Relaxed structures: TaSe2

In a sheet of TaSe2, one Ta atom in 12 was replaced by Nb or Sb. All runs used one cell of 36 atoms, in which the atoms and the in-plane lattice relaxed.

Nb substituting for Ta in a sheet of TaSe2, 1 in 12, relaxed in r2SCAN (doubtful: the cells may differ in a second way, such as a distortion that only some of them made, so their differences needn't come from the stated change):
36
Lattice="10.4208 5.9969 0 -10.4068 6.0263 0 0 0 16.3865" pbc="T T F"
Se 0.439 2.732 6.476
Se -1.314 5.743 6.534
Se 2.201 5.739 6.537
Se -8.254 5.782 6.474
Se -4.77 5.795 6.537
Se 5.655 5.78 6.534
Se 9.139 5.758 6.476
Se -2.998 8.759 6.537
Se 3.89 8.751 6.537
Se -3.057 2.773 6.594
Se 3.937 2.764 6.596
Se 0.447 8.735 6.596
Nb 0.439 0.748 8.192
Ta -1.19 3.722 8.192
Ta 2.069 3.714 8.192
Ta -4.84 3.805 8.192
Ta 5.724 3.794 8.192
Ta -6.589 6.698 8.192
Ta 0.442 6.672 8.192
Ta 7.47 6.678 8.192
Ta -3.024 6.763 8.192
Ta 3.92 6.755 8.192
Ta -1.307 9.882 8.192
Ta 2.202 9.879 8.192
Se -3.057 2.773 9.791
Se 3.937 2.764 9.789
Se 2.201 5.739 9.848
Se -4.77 5.795 9.848
Se 0.447 8.735 9.789
Se -2.998 8.759 9.848
Se 3.89 8.751 9.848
Se 0.439 2.732 9.909
Se -1.314 5.743 9.851
Se -8.254 5.782 9.911
Se 5.655 5.78 9.851
Se 9.139 5.758 9.909

Nb substituting for Ta in a sheet of TaSe2, 1 in 12, relaxed in PBEsol:
36
Lattice="10.2613 5.906 0 -10.2468 5.9336 0 0 0 16.3865" pbc="T T F"
Se -2.994 2.721 6.54
Se 0.433 2.705 6.497
Se 3.86 2.712 6.54
Se -8.114 5.686 6.497
Se -4.698 5.689 6.526
Se -1.278 5.661 6.526
Se 2.151 5.657 6.526
Se 5.571 5.676 6.526
Se 8.987 5.663 6.497
Se -2.964 8.637 6.526
Se 0.44 8.621 6.54
Se 3.845 8.628 6.526
Nb 0.431 0.738 8.192
Ta -4.716 3.718 8.192
Ta -1.239 3.672 8.192
Ta 2.107 3.667 8.192
Ta 5.584 3.704 8.192
Ta -6.441 6.65 8.192
Ta 0.438 6.631 8.192
Ta 7.316 6.631 8.192
Ta -2.98 6.662 8.192
Ta 3.856 6.653 8.192
Ta -1.261 9.666 8.192
Ta 2.144 9.661 8.192
Se -2.994 2.721 9.845
Se 3.86 2.712 9.845
Se 0.44 8.621 9.845
Se 0.433 2.705 9.888
Se -8.114 5.686 9.888
Se -4.698 5.689 9.859
Se -1.278 5.661 9.859
Se 2.151 5.657 9.859
Se 5.571 5.676 9.859
Se 8.987 5.663 9.888
Se -2.964 8.637 9.859
Se 3.845 8.628 9.859

Sb substituting for Ta in a sheet of TaSe2, 1 in 12, relaxed in r2SCAN:
36
Lattice="10.5123 6.0513 0 -10.4967 6.0783 0 0 0 16.3865" pbc="T T F"
Se 0.444 2.962 6.47
Se -8.147 5.729 6.47
Se 9.041 5.707 6.47
Se -4.74 5.779 6.524
Se 5.635 5.766 6.524
Se -1.303 5.888 6.524
Se 2.198 5.883 6.524
Se -3.115 8.81 6.524
Se 4.018 8.801 6.524
Se -2.99 2.743 6.601
Se 3.877 2.734 6.601
Se 0.452 8.921 6.601
Sb 0.441 0.756 8.192
Ta -4.809 3.797 8.192
Ta 5.699 3.783 8.192
Ta -1.241 3.914 8.192
Ta 2.131 3.91 8.192
Ta -6.48 6.712 8.192
Ta 7.378 6.694 8.192
Ta -3.053 6.826 8.192
Ta 0.449 6.819 8.192
Ta 3.95 6.817 8.192
Ta 2.343 9.846 8.192
Ta -1.437 9.85 8.192
Se -2.99 2.743 9.784
Se 3.877 2.734 9.784
Se 0.452 8.921 9.784
Se 0.444 2.962 9.915
Se -8.147 5.729 9.915
Se 9.041 5.707 9.915
Se -4.74 5.779 9.861
Se 5.635 5.766 9.861
Se -1.303 5.888 9.861
Se 2.198 5.883 9.861
Se -3.115 8.81 9.861
Se 4.018 8.801 9.861

Sb substituting for Ta in a sheet of TaSe2, 1 in 12, relaxed in PBEsol:
36
Lattice="10.3685 5.9685 0 -10.353 5.9951 0 0 0 16.3865" pbc="T T F"
Se 0.438 2.929 6.48
Se -8.029 5.647 6.48
Se 8.912 5.625 6.48
Se -4.678 5.695 6.514
Se 5.561 5.682 6.514
Se -1.279 5.807 6.514
Se 2.162 5.803 6.514
Se -3.076 8.694 6.514
Se 3.966 8.685 6.514
Se -2.949 2.705 6.577
Se 3.824 2.697 6.577
Se 0.445 8.799 6.577
Sb 0.435 0.746 8.192
Ta -4.72 3.731 8.192
Ta 5.598 3.718 8.192
Ta -1.261 3.858 8.192
Ta 2.139 3.853 8.192
Ta 7.26 6.637 8.192
Ta -6.375 6.655 8.192
Ta -3.011 6.732 8.192
Ta 3.896 6.723 8.192
Ta 0.443 6.752 8.192
Ta -1.396 9.684 8.192
Ta 2.289 9.679 8.192
Se -2.949 2.705 9.808
Se 3.824 2.697 9.808
Se 0.445 8.799 9.808
Se 0.438 2.929 9.905
Se -8.029 5.647 9.905
Se 8.912 5.625 9.905
Se -4.678 5.695 9.87
Se 5.561 5.682 9.87
Se -1.279 5.807 9.87
Se 2.162 5.803 9.87
Se -3.076 8.694 9.87
Se 3.966 8.685 9.87
